Crystal record: SbAl3N4 (P-43m)

SbAl3N4 was built from GaAl3N4 (P-43m) by replacing Ga by B, then replacing B by Sb.

How was it computed?
LDA: plane-wave DFT (VASP), gave the structure
MACE-MPA-0: machine-learned potential, relaxed for itself
LAK: meta-GGA DFT (VASP), relaxed for itself

Computing times, on virtual CPUs of a shared server
Method | k-points | One run
LDA (VASP) | 9×9×9 | 73 s on 1 CPU
LAK (VASP) | 9×9×9 | 3.4 min on 2 CPUs
HSE06 (VASP) | 5×5×5 | 12 min on 4 CPUs
MACE-MPA-0 | n/a | under 1 s on 1 CPU
One run is the wall time to compute the 8-atom cell from scratch, at fixed geometry with those k-points, plus any analysis of its bands, orbitals and charges, which differs between methods.

A machine-learned potential finds that this structure, once disturbed, distorts and gains at least 48 meV per atom. The density of states is a broadened average over interpolated bands, and can be 20% or more from the value at the Fermi level itself.

Where are the atoms?
data_SbAl3N4
_symmetry_space_group_name_H-M 'P-43m'
_symmetry_Int_Tables_number 215
_cell_length_a 4.58
_cell_length_b 4.58
_cell_length_c 4.58
_cell_angle_alpha 90
_cell_angle_beta 90
_cell_angle_gamma 90
loop_
_atom_site_label
_atom_site_fract_x
_atom_site_fract_y
_atom_site_fract_z
N1 0.2764 0.2764 0.2764
Al1 0 0.5 0.5
Sb1 0 0 0

What is known of its stability?
At 0 K, MACE-MPA-0 finds it unstable, with imaginary vibration at the zone centre (down to 72i cm⁻¹).

What does the calculation predict?
Method | Formation energy (eV/atom) | Volume per atom (Å³) | Density of states at E_F (states/eV per atom)
LDA | −0.881 | 12.01 | 0.34
MACE-MPA-0 | −0.673 | 13.05 | n/a
LAK | n/a | 12.49 | 0.25

It has no band gap in LDA.